Relaxed structures: AlB3N3As

One point defect at a time was put into AlB3N3As: N vacancy (site 1 of 3); N vacancy (site 2 of 3). The perfect cell has 32 atoms. Its lattice was held, and the atoms relaxed.

AlB3N3As (Pm), relaxed in PBEsol (our DFT code):
{"group": "Pm", "cell": {"a": 5.032, "b": 2.686, "c": 6.082, "beta": 103.51}, "sites": [["Al", "1a", 0.9479, 0, 0.9709], ["As", "1a", 0.1639, 0, 0.3734], ["B", "1a", 0.5755, 0, 0.4577], ["B", "1b", 0.0077, 0.5, 0.5766], ["B", "1b", 0.4256, 0.5, 0.8917], ["N", "1a", 0.5622, 0, 0.9152], ["N", "1b", 0.1143, 0.5, 0.8288], ["N", "1b", 0.703, 0.5, 0.4856]]}

AlB3N3As (Pm), relaxed in LDA (CP2K):
{"group": "Pm", "cell": {"a": 4.99, "b": 2.67, "c": 6.022, "beta": 103.4}, "sites": [["Al", "1a", 0.9484, 0, 0.9707], ["As", "1a", 0.1635, 0, 0.3736], ["B", "1a", 0.5745, 0, 0.457], ["B", "1b", 0.0077, 0.5, 0.5757], ["B", "1b", 0.4262, 0.5, 0.8929], ["N", "1a", 0.5634, 0, 0.9154], ["N", "1b", 0.1137, 0.5, 0.83], ["N", "1b", 0.7026, 0.5, 0.4847]]}

A neutral N vacancy (site 1 of 3) in AlB3N3As (Pm), 32-atom cell, relaxed in r2SCAN (our DFT code) (doubtful: the result may have an error that comes from the set-up or the analysis):
31
Lattice="4.5383 0 5.2593 -1.5587 5.3699 4.7736 -1.5587 -5.3699 4.7736" pbc="T T T"
Al 0.164 -0.038 0.382
N -0.083 0.017 2.246
B -0.276 -1.308 2.868
B 0.113 1.342 3.039
As 2.629 -0.005 4.288
N -0.393 -1.23 4.386
N -0.393 3.915 4.386
B 1.117 1.342 4.608
B 1.035 -1.319 4.901
Al -1.552 0.144 5.064
Al -1.552 2.541 5.064
Al -1.395 -2.647 5.156
N 0.959 1.342 6.205
N 1.194 -4.027 6.428
N 1.139 -1.341 6.39
N 1.139 4.026 6.39
B 0.983 0.026 6.935
B 0.983 2.659 6.935
N -1.641 -2.702 7.02
B 1.188 -2.672 7.046
N -1.847 -0.024 6.969
N -1.847 2.709 6.969
B -1.835 -1.377 7.641
B -1.902 1.342 7.625
As 0.86 -0.017 8.954
As 0.86 2.702 8.954
As 1.07 -2.68 9.061
N -1.928 1.342 9.158
B -0.523 -1.366 9.675
B -0.497 1.342 9.7
B -0.37 -0.013 11.82

A neutral N vacancy (site 1 of 3) in AlB3N3As (Pm), 32-atom cell, relaxed in PBEsol (our DFT code) (doubtful: the result may have an error that comes from the set-up or the analysis):
31
Lattice="4.5066 0 5.2629 -1.5569 5.3713 4.7847 -1.5569 -5.3713 4.7847" pbc="T T T"
Al 0.149 -0.036 0.398
N -0.089 0.02 2.269
B -0.279 -1.311 2.879
B 0.099 1.343 3.057
As 2.602 -0.009 4.281
N -0.396 -1.239 4.394
N -0.396 3.925 4.394
B 1.087 1.343 4.619
B 1.021 -1.326 4.906
Al -1.536 0.143 5.086
Al -1.536 2.542 5.086
Al -1.408 -2.65 5.182
N 0.943 1.343 6.203
N 1.183 -4.028 6.433
N 1.131 -1.343 6.395
N 1.131 4.029 6.395
B 0.965 0.026 6.932
B 0.965 2.66 6.932
B 1.174 -2.673 7.048
N -1.842 -0.024 6.993
N -1.842 2.709 6.993
N -1.646 -2.706 7.053
B -1.901 1.343 7.645
B -1.836 -1.374 7.663
As 0.863 -0.009 8.957
As 0.863 2.695 8.957
As 1.045 -2.676 9.066
N -1.932 1.343 9.176
B -0.536 -1.36 9.69
B -0.518 1.343 9.72
B -0.383 -0.012 11.833

A neutral N vacancy (site 1 of 3) in AlB3N3As (Pm), 32-atom cell, relaxed in r2SCAN+rVV10 (our DFT code) (doubtful: the result may have an error that comes from the set-up or the analysis):
31
Lattice="4.5186 0 5.2569 -1.5521 5.3668 4.7715 -1.5521 -5.3668 4.7715" pbc="T T T"
Al 0.159 -0.037 0.387
N -0.09 0.018 2.248
B -0.278 -1.308 2.868
B 0.104 1.342 3.042
As 2.62 -0.004 4.283
N -0.394 -1.231 4.385
N -0.394 3.914 4.385
B 1.106 1.342 4.604
B 1.033 -1.317 4.897
Al -1.546 0.144 5.063
Al -1.546 2.54 5.063
Al -1.393 -2.646 5.158
N 0.956 1.342 6.201
N 1.192 -4.025 6.423
N 1.137 -1.341 6.385
N 1.137 4.024 6.385
B 0.984 0.026 6.93
B 0.984 2.657 6.93
N -1.642 -2.701 7.02
B 1.188 -2.67 7.041
N -1.841 -0.024 6.967
N -1.841 2.708 6.967
B -1.83 -1.376 7.64
B -1.896 1.342 7.623
As 0.863 -0.017 8.947
As 0.863 2.701 8.947
As 1.068 -2.679 9.054
N -1.922 1.342 9.155
B -0.519 -1.366 9.668
B -0.493 1.342 9.694
B -0.364 -0.013 11.813

A neutral N vacancy (site 1 of 3) in AlB3N3As (Pm), 32-atom cell, relaxed in LDA (CP2K) (doubtful: the result may have an error that comes from the set-up or the analysis):
31
Lattice="4.4641 0 5.2253 -1.5386 5.3405 4.7474 -1.5386 -5.3405 4.7474" pbc="T T T"
Al 0.15 -0.037 0.392
N -0.085 0.02 2.245
B -0.277 -1.304 2.855
B 0.101 1.335 3.031
As 2.578 -0.011 4.252
N -0.397 -1.23 4.362
N -0.397 3.9 4.362
B 1.084 1.335 4.583
B 1.018 -1.316 4.868
Al -1.52 0.147 5.043
Al -1.52 2.523 5.043
Al -1.388 -2.633 5.14
N 0.937 1.335 6.158
N 1.123 -1.335 6.348
N 1.123 4.005 6.348
N 1.18 -4.005 6.388
N -1.821 -0.023 6.934
B 0.96 0.026 6.885
B 0.96 2.644 6.885
N -1.821 2.693 6.934
N -1.624 -2.69 6.993
B 1.17 -2.657 6.999
B -1.816 -1.366 7.602
B -1.883 1.335 7.584
As 0.856 -0.01 8.893
As 0.856 2.681 8.893
As 1.039 -2.659 8.999
N -1.915 1.335 9.108
B -0.521 -1.354 9.616
B -0.502 1.335 9.647
B -0.369 -0.013 11.747

A neutral N vacancy (site 2 of 3) in AlB3N3As (Pm), 32-atom cell, relaxed in r2SCAN (our DFT code) (doubtful: the result may have an error that comes from the set-up or the analysis):
31
Lattice="4.5383 0 5.2593 -1.5587 5.3699 4.7736 -1.5587 -5.3699 4.7736" pbc="T T T"
Al 0.162 0 1.244
B -0.262 -1.607 2.625
B -0.262 1.607 2.625
N -0.353 -1.399 4.195
N -0.353 1.399 4.195
As 2.535 0 4.279
B 0.996 -1.321 4.879
B 0.996 1.321 4.879
Al -1.358 0 4.981
Al -1.409 -2.803 5.062
Al -1.409 2.803 5.062
N 1.142 -3.987 6.427
N 1.05 -1.33 6.382
N 1.05 1.33 6.382
N 1.142 3.987 6.427
N -1.749 -2.449 6.876
N -1.691 0 6.873
N -1.749 2.449 6.876
B 1.091 -2.674 7.026
B 1.074 0 7.018
B 1.091 2.674 7.026
B -1.798 -1.219 7.619
B -1.798 1.219 7.619
As 0.983 -2.708 9.038
As 1.016 0 9.042
As 0.983 2.708 9.038
N -1.832 -1.284 9.122
N -1.832 1.284 9.122
B -0.513 -1.347 9.728
B -0.513 1.347 9.728
B -0.761 0 11.825

A neutral N vacancy (site 2 of 3) in AlB3N3As (Pm), 32-atom cell, relaxed in PBEsol (our DFT code) (doubtful: the result may have an error that comes from the set-up or the analysis):
31
Lattice="4.5066 0 5.2629 -1.5569 5.3713 4.7847 -1.5569 -5.3713 4.7847" pbc="T T T"
Al 0.114 0 1.208
B -0.269 -1.599 2.634
B -0.269 1.599 2.634
N -0.35 -1.396 4.19
N -0.35 1.396 4.19
As 2.538 0 4.3
B 0.993 -1.323 4.882
B 0.993 1.323 4.882
Al -1.352 0 4.999
Al -1.411 -2.798 5.077
Al -1.411 2.798 5.077
N 1.119 -4 6.445
N 1.041 -1.334 6.388
N 1.041 1.334 6.388
N 1.119 4 6.445
N -1.743 -2.452 6.899
N -1.682 0 6.895
N -1.743 2.452 6.899
B 1.065 -2.675 7.036
B 1.055 0 7.023
B 1.065 2.675 7.036
B -1.796 -1.221 7.642
B -1.796 1.221 7.642
As 0.959 -2.703 9.052
N -1.843 -1.278 9.141
As 0.994 0 9.051
N -1.843 1.278 9.141
As 0.959 2.703 9.052
B -0.523 -1.334 9.75
B -0.523 1.334 9.75
B -0.739 0 11.858

A neutral N vacancy (site 2 of 3) in AlB3N3As (Pm), 32-atom cell, relaxed in r2SCAN+rVV10 (our DFT code) (doubtful: the result may have an error that comes from the set-up or the analysis):
31
Lattice="4.5186 0 5.2569 -1.5521 5.3668 4.7715 -1.5521 -5.3668 4.7715" pbc="T T T"
Al 0.146 0 1.215
B -0.264 -1.6 2.621
B -0.264 1.6 2.621
N -0.352 -1.396 4.192
N -0.352 1.396 4.192
As 2.537 0 4.284
B 0.997 -1.321 4.874
B 0.997 1.321 4.874
Al -1.354 0 4.982
Al -1.407 -2.795 5.062
Al -1.407 2.795 5.062
N 1.141 -3.989 6.425
N 1.048 -1.331 6.378
N 1.048 1.331 6.378
N 1.141 3.989 6.425
N -1.744 -2.448 6.876
N -1.689 0 6.874
N -1.744 2.448 6.876
B 1.089 -2.673 7.023
B 1.072 0 7.014
B 1.089 2.673 7.023
B -1.797 -1.219 7.62
B -1.797 1.219 7.62
As 0.979 -2.705 9.032
As 1.01 0 9.035
As 0.979 2.705 9.032
N -1.833 -1.282 9.123
N -1.833 1.282 9.123
B -0.508 -1.342 9.723
B -0.508 1.342 9.723
B -0.738 0 11.826

A neutral N vacancy (site 2 of 3) in AlB3N3As (Pm), 32-atom cell, relaxed in LDA (CP2K) (doubtful: the result may have an error that comes from the set-up or the analysis):
31
Lattice="4.4641 0 5.2253 -1.5386 5.3405 4.7474 -1.5386 -5.3405 4.7474" pbc="T T T"
Al 0.08 0 1.164
B -0.265 -1.581 2.605
B -0.265 1.581 2.605
N -0.348 -1.385 4.156
N -0.348 1.385 4.156
As 2.518 0 4.285
B 0.994 -1.321 4.843
B 0.994 1.321 4.843
Al -1.391 -2.771 5.031
Al -1.338 0 4.954
Al -1.391 2.771 5.031
N 1.035 -1.33 6.343
N 1.035 1.33 6.343
N 1.112 -3.984 6.402
N 1.112 3.984 6.402
N -1.716 -2.443 6.841
N -1.662 0 6.839
N -1.716 2.443 6.841
B 1.058 -2.66 6.991
B 1.043 0 6.974
B 1.058 2.66 6.991
B -1.78 -1.217 7.582
B -1.78 1.217 7.582
As 0.951 -2.683 8.989
As 0.982 0 8.984
As 0.951 2.683 8.989
N -1.831 -1.27 9.075
N -1.831 1.27 9.075
B -0.509 -1.322 9.675
B -0.509 1.322 9.675
B -0.677 0 11.784
